Relaxed structures: C10H18Br2N4S2Sn

A uniaxial stress strained C10H18Br2N4S2Sn along [010]. Positive strain is tensile. The atoms and the rest of the lattice relaxed, so that the only stress is the imposed one.

C10H18Br2N4S2Sn (P-1), relaxed in rVV10:
{"group": "P-1", "cell": {"a": 6.942, "b": 7.252, "c": 8.655, "alpha": 83.89, "beta": 81.17, "gamma": 75.95}, "sites": [["Br", "2i", 0.2718, 0.6671, 0.1035], ["C", "2i", 0.1979, 0.1827, 0.0424], ["C", "2i", 0.2193, 0.7588, 0.6392], ["C", "2i", 0.2367, 0.5029, 0.5053], ["C", "2i", 0.2963, 0.1333, 0.1912], ["C", "2i", 0.3045, 0.4375, 0.6455], ["H", "2i", 0.1015, 0.3269, 0.0376], ["H", "2i", 0.1207, 0.7916, 0.4169], ["H", "2i", 0.1871, 0.1455, 0.298], ["H", "2i", 0.2242, 0.4288, 0.4067], ["H", "2i", 0.3099, 0.1683, 0.9375], ["H", "2i", 0.3267, 0.5948, 0.8382], ["H", "2i", 0.3628, 0.2941, 0.6928], ["H", "2i", 0.3903, 0.988, 0.195], ["H", "2i", 0.3939, 0.2314, 0.1948], ["N", "2i", 0.1851, 0.7003, 0.5036], ["N", "2i", 0.2932, 0.5962, 0.7259], ["S", "2i", 0.1822, 0.9916, 0.6844], ["Sn", "1a", 0, 0, 0]]}

C10H18Br2N4S2Sn (P-1), -2.4% uniaxial strain along [010], relaxed in r2SCAN+D3(BJ) (doubtful: the cells may differ in a second way, such as a distortion that only some of them made, so their differences needn't come from the stated change):
{"group": "P-1", "cell": {"a": 6.972, "b": 7.08, "c": 8.671, "alpha": 81.95, "beta": 80.56, "gamma": 75.1}, "sites": [["Br", "2i", 0.2522, 0.6545, 0.1081], ["C", "2i", 0.2194, 0.7524, 0.6447], ["C", "2i", 0.2214, 0.1545, 0.0293], ["C", "2i", 0.2435, 0.4919, 0.5163], ["C", "2i", 0.2818, 0.1337, 0.1917], ["C", "2i", 0.3172, 0.4245, 0.6542], ["H", "2i", 0.1147, 0.7874, 0.4274], ["H", "2i", 0.1603, 0.3072, 0.9877], ["H", "2i", 0.1619, 0.2099, 0.2746], ["H", "2i", 0.2314, 0.4168, 0.4203], ["H", "2i", 0.3252, 0.9802, 0.2392], ["H", "2i", 0.337, 0.5842, 0.8408], ["H", "2i", 0.3478, 0.0913, 0.945], ["H", "2i", 0.3807, 0.2781, 0.7028], ["H", "2i", 0.4105, 0.197, 0.1861], ["N", "2i", 0.1844, 0.6936, 0.5126], ["N", "2i", 0.3019, 0.5864, 0.7307], ["S", "2i", 0.1742, 0.9889, 0.6877], ["Sn", "1a", 0, 0, 0]]}

C10H18Br2N4S2Sn (P-1), -2.4% uniaxial strain along [010], relaxed in rVV10 (doubtful: the cells may differ in a second way, such as a distortion that only some of them made, so their differences needn't come from the stated change):
{"group": "P-1", "cell": {"a": 6.994, "b": 7.081, "c": 8.726, "alpha": 81.67, "beta": 80.56, "gamma": 75.45}, "sites": [["Br", "2i", 0.252, 0.6451, 0.1081], ["C", "2i", 0.2204, 0.7543, 0.642], ["C", "2i", 0.2242, 0.1565, 0.034], ["C", "2i", 0.2414, 0.4922, 0.5151], ["C", "2i", 0.2896, 0.122, 0.1953], ["C", "2i", 0.3165, 0.4244, 0.6527], ["H", "2i", 0.111, 0.7897, 0.4258], ["H", "2i", 0.1573, 0.3113, 0.0002], ["H", "2i", 0.1704, 0.1856, 0.2844], ["H", "2i", 0.2276, 0.4167, 0.4197], ["H", "2i", 0.3385, 0.5841, 0.8391], ["H", "2i", 0.3403, 0.9647, 0.2334], ["H", "2i", 0.3476, 0.1019, 0.9447], ["H", "2i", 0.3798, 0.2769, 0.7012], ["H", "2i", 0.4155, 0.1902, 0.1928], ["N", "2i", 0.1833, 0.6951, 0.5105], ["N", "2i", 0.3031, 0.587, 0.7286], ["S", "2i", 0.1781, 0.9927, 0.6837], ["Sn", "1a", 0, 0, 0]]}

C10H18Br2N4S2Sn (P-1), -1.2% uniaxial strain along [010], relaxed in r2SCAN+D3(BJ):
{"group": "P-1", "cell": {"a": 6.961, "b": 7.17, "c": 8.613, "alpha": 83.83, "beta": 81.37, "gamma": 75.5}, "sites": [["Br", "2i", 0.2686, 0.6708, 0.104], ["C", "2i", 0.1923, 0.1813, 0.0423], ["C", "2i", 0.2187, 0.7564, 0.6425], ["C", "2i", 0.2394, 0.5002, 0.5075], ["C", "2i", 0.2911, 0.1337, 0.1912], ["C", "2i", 0.3086, 0.4336, 0.6469], ["H", "2i", 0.0978, 0.3274, 0.0366], ["H", "2i", 0.1209, 0.7908, 0.4207], ["H", "2i", 0.1831, 0.1477, 0.2975], ["H", "2i", 0.227, 0.4263, 0.4088], ["H", "2i", 0.3044, 0.1666, 0.9386], ["H", "2i", 0.3292, 0.5911, 0.8394], ["H", "2i", 0.3691, 0.2892, 0.6933], ["H", "2i", 0.3847, 0.9873, 0.1965], ["H", "2i", 0.3876, 0.2321, 0.1936], ["N", "2i", 0.1849, 0.6986, 0.5071], ["N", "2i", 0.2954, 0.5928, 0.7277], ["S", "2i", 0.1786, 0.9894, 0.6895], ["Sn", "1a", 0, 0, 0]]}

C10H18Br2N4S2Sn (P-1), -1.2% uniaxial strain along [010], relaxed in rVV10:
{"group": "P-1", "cell": {"a": 6.956, "b": 7.17, "c": 8.667, "alpha": 83.6, "beta": 81.19, "gamma": 76.17}, "sites": [["Br", "2i", 0.2701, 0.6647, 0.1038], ["C", "2i", 0.1982, 0.1836, 0.0428], ["C", "2i", 0.2189, 0.7583, 0.6393], ["C", "2i", 0.2383, 0.4997, 0.5062], ["C", "2i", 0.2959, 0.1326, 0.1918], ["C", "2i", 0.3073, 0.4338, 0.646], ["H", "2i", 0.1031, 0.3295, 0.0379], ["H", "2i", 0.1191, 0.7912, 0.4179], ["H", "2i", 0.1869, 0.1446, 0.2983], ["H", "2i", 0.2258, 0.4248, 0.4079], ["H", "2i", 0.31, 0.1694, 0.9383], ["H", "2i", 0.3282, 0.5927, 0.838], ["H", "2i", 0.367, 0.289, 0.693], ["H", "2i", 0.3889, 0.9856, 0.1959], ["H", "2i", 0.3941, 0.2313, 0.1957], ["N", "2i", 0.1848, 0.699, 0.5042], ["N", "2i", 0.2947, 0.5943, 0.7258], ["S", "2i", 0.1803, 0.9931, 0.6848], ["Sn", "1a", 0, 0, 0]]}

C10H18Br2N4S2Sn (P-1), +1.2% uniaxial strain along [010], relaxed in r2SCAN+D3(BJ) (doubtful: the cells may differ in a second way, such as a distortion that only some of them made, so their differences needn't come from the stated change):
{"group": "P-1", "cell": {"a": 6.903, "b": 7.339, "c": 8.645, "alpha": 83.12, "beta": 80.78, "gamma": 74.49}, "sites": [["Br", "2i", 0.2636, 0.6688, 0.1061], ["C", "2i", 0.2175, 0.1568, 0.0271], ["C", "2i", 0.2183, 0.7543, 0.6434], ["C", "2i", 0.2407, 0.5029, 0.5114], ["C", "2i", 0.2793, 0.1454, 0.1887], ["C", "2i", 0.3045, 0.4367, 0.6526], ["H", "2i", 0.126, 0.7892, 0.4206], ["H", "2i", 0.1505, 0.3024, 0.9843], ["H", "2i", 0.1567, 0.2201, 0.2716], ["H", "2i", 0.2313, 0.4309, 0.4128], ["H", "2i", 0.3224, 0.591, 0.8432], ["H", "2i", 0.329, 0.9993, 0.2376], ["H", "2i", 0.3466, 0.0952, 0.9424], ["H", "2i", 0.3611, 0.2946, 0.7022], ["H", "2i", 0.4062, 0.2102, 0.1809], ["N", "2i", 0.1885, 0.698, 0.5081], ["N", "2i", 0.2906, 0.593, 0.7314], ["S", "2i", 0.1765, 0.9829, 0.6883], ["Sn", "1a", 0, 0, 0]]}

C10H18Br2N4S2Sn (P-1), +1.2% uniaxial strain along [010], relaxed in rVV10 (doubtful: the cells may differ in a second way, such as a distortion that only some of them made, so their differences needn't come from the stated change):
{"group": "P-1", "cell": {"a": 6.905, "b": 7.339, "c": 8.687, "alpha": 82.8, "beta": 80.54, "gamma": 75.36}, "sites": [["Br", "2i", 0.2626, 0.6607, 0.1057], ["C", "2i", 0.2197, 0.758, 0.64], ["C", "2i", 0.2199, 0.1616, 0.0321], ["C", "2i", 0.2376, 0.5051, 0.5098], ["C", "2i", 0.2884, 0.1349, 0.1926], ["C", "2i", 0.3022, 0.4392, 0.651], ["H", "2i", 0.1232, 0.7925, 0.4178], ["H", "2i", 0.1461, 0.309, 0.9993], ["H", "2i", 0.167, 0.1943, 0.2837], ["H", "2i", 0.2261, 0.4326, 0.4119], ["H", "2i", 0.3228, 0.5937, 0.8413], ["H", "2i", 0.3456, 0.1111, 0.9411], ["H", "2i", 0.3471, 0.985, 0.2299], ["H", "2i", 0.3575, 0.2965, 0.701], ["H", "2i", 0.4118, 0.2066, 0.1878], ["N", "2i", 0.1876, 0.701, 0.5051], ["N", "2i", 0.2912, 0.5961, 0.7289], ["S", "2i", 0.1817, 0.9882, 0.6833], ["Sn", "1a", 0, 0, 0]]}

C10H18Br2N4S2Sn (P-1), +2.4% uniaxial strain along [010], relaxed in r2SCAN+D3(BJ) (doubtful: the cells may differ in a second way, such as a distortion that only some of them made, so their differences needn't come from the stated change):
{"group": "P-1", "cell": {"a": 6.89, "b": 7.424, "c": 8.633, "alpha": 83.39, "beta": 80.95, "gamma": 74.39}, "sites": [["Br", "2i", 0.2656, 0.6732, 0.1069], ["C", "2i", 0.2162, 0.1571, 0.027], ["C", "2i", 0.2176, 0.755, 0.6438], ["C", "2i", 0.2399, 0.506, 0.5111], ["C", "2i", 0.2793, 0.147, 0.1885], ["C", "2i", 0.301, 0.4409, 0.6534], ["H", "2i", 0.1295, 0.789, 0.4191], ["H", "2i", 0.1473, 0.3006, 0.9845], ["H", "2i", 0.1563, 0.2201, 0.2721], ["H", "2i", 0.2313, 0.4346, 0.412], ["H", "2i", 0.318, 0.5939, 0.8449], ["H", "2i", 0.3314, 0.0028, 0.2372], ["H", "2i", 0.3455, 0.0967, 0.9419], ["H", "2i", 0.3555, 0.3003, 0.7037], ["H", "2i", 0.4052, 0.2127, 0.1802], ["N", "2i", 0.1893, 0.699, 0.5076], ["N", "2i", 0.2872, 0.5956, 0.7327], ["S", "2i", 0.1766, 0.9812, 0.6886], ["Sn", "1a", 0, 0, 0]]}

C10H18Br2N4S2Sn (P-1), +2.4% uniaxial strain along [010], relaxed in rVV10 (doubtful: the cells may differ in a second way, such as a distortion that only some of them made, so their differences needn't come from the stated change):
{"group": "P-1", "cell": {"a": 6.876, "b": 7.424, "c": 8.675, "alpha": 83.17, "beta": 80.82, "gamma": 75.4}, "sites": [["Br", "2i", 0.2655, 0.6659, 0.1062], ["C", "2i", 0.2182, 0.1632, 0.0324], ["C", "2i", 0.2187, 0.759, 0.6403], ["C", "2i", 0.2367, 0.5088, 0.5088], ["C", "2i", 0.2894, 0.1374, 0.1924], ["C", "2i", 0.2974, 0.4438, 0.6515], ["H", "2i", 0.1277, 0.7926, 0.4156], ["H", "2i", 0.1413, 0.3083, 0.0008], ["H", "2i", 0.168, 0.1936, 0.2846], ["H", "2i", 0.2264, 0.437, 0.4102], ["H", "2i", 0.3168, 0.597, 0.8433], ["H", "2i", 0.3439, 0.1152, 0.9404], ["H", "2i", 0.3503, 0.3029, 0.7021], ["H", "2i", 0.3518, 0.9897, 0.2282], ["H", "2i", 0.4113, 0.2107, 0.1875], ["N", "2i", 0.1889, 0.7024, 0.5041], ["N", "2i", 0.2865, 0.599, 0.7302], ["S", "2i", 0.1818, 0.9866, 0.6838], ["Sn", "1a", 0, 0, 0]]}

C10H18Br2N4S2Sn (P-1), +2.4% uniaxial strain along [010], other dimensions held, relaxed in r2SCAN+D3(BJ) (doubtful: the cells may differ in a second way, such as a distortion that only some of them made, so their differences needn't come from the stated change):
{"group": "P-1", "cell": {"a": 6.948, "b": 7.431, "c": 8.608, "alpha": 83.9, "beta": 81.32, "gamma": 75.0}, "sites": [["Br", "2i", 0.2658, 0.6763, 0.1053], ["C", "2i", 0.2143, 0.1587, 0.0277], ["C", "2i", 0.2169, 0.7559, 0.6431], ["C", "2i", 0.2399, 0.507, 0.5088], ["C", "2i", 0.2768, 0.1503, 0.1898], ["C", "2i", 0.3, 0.4431, 0.6515], ["H", "2i", 0.1311, 0.7881, 0.4173], ["H", "2i", 0.1467, 0.3012, 0.9851], ["H", "2i", 0.1548, 0.2215, 0.2737], ["H", "2i", 0.2316, 0.4353, 0.409], ["H", "2i", 0.3157, 0.5971, 0.8446], ["H", "2i", 0.3298, 0.007, 0.2377], ["H", "2i", 0.3419, 0.0985, 0.9428], ["H", "2i", 0.3541, 0.3035, 0.7014], ["H", "2i", 0.4003, 0.2183, 0.1821], ["N", "2i", 0.1894, 0.6992, 0.5061], ["N", "2i", 0.2859, 0.5978, 0.7317], ["S", "2i", 0.1756, 0.9816, 0.6889], ["Sn", "1a", 0, 0, 0]]}

C10H18Br2N4S2Sn (P-1), +2.4% uniaxial strain along [010], other dimensions held, relaxed in rVV10 (doubtful: the cells may differ in a second way, such as a distortion that only some of them made, so their differences needn't come from the stated change):
{"group": "P-1", "cell": {"a": 6.95, "b": 7.431, "c": 8.661, "alpha": 83.74, "beta": 81.12, "gamma": 75.64}, "sites": [["Br", "2i", 0.2677, 0.6692, 0.1042], ["C", "2i", 0.2138, 0.1662, 0.0332], ["C", "2i", 0.2179, 0.7593, 0.6397], ["C", "2i", 0.2363, 0.509, 0.5066], ["C", "2i", 0.287, 0.14, 0.1925], ["C", "2i", 0.2976, 0.4449, 0.6489], ["H", "2i", 0.1274, 0.7915, 0.4147], ["H", "2i", 0.1356, 0.3106, 0.0038], ["H", "2i", 0.1675, 0.1926, 0.2864], ["H", "2i", 0.2259, 0.4369, 0.4074], ["H", "2i", 0.3168, 0.5989, 0.8417], ["H", "2i", 0.337, 0.1205, 0.9397], ["H", "2i", 0.3508, 0.3046, 0.6987], ["H", "2i", 0.3524, 0.9931, 0.2254], ["H", "2i", 0.405, 0.2163, 0.1881], ["N", "2i", 0.1879, 0.702, 0.5031], ["N", "2i", 0.2864, 0.6002, 0.7286], ["S", "2i", 0.1805, 0.9866, 0.6844], ["Sn", "1a", 0, 0, 0]]}
